Relaxed structures: In4S3Se3

In In4S3Se3, every In atom was replaced by Al or Ga. Each began in the structure of In4S3Se3, and the atoms and the lattice relaxed within its symmetry.

Ga4S3Se3 (P2/m), held on the lattice of In4S3Se3, relaxed in PBE+D3(BJ) (GPAW):
{"group": "P2/m", "cell": {"a": 6.719, "b": 3.88, "c": 9.169, "beta": 90.32}, "sites": [["Ga", "2m", 0.3399, 0, 0.1873], ["Ga", "2n", 0.177, 0.5, 0.8139], ["S", "1e", 0.5, 0.5, 0], ["S", "2m", 0.3353, 0, 0.6984], ["Se", "1a", 0, 0, 0], ["Se", "2n", 0.1672, 0.5, 0.3167]]}
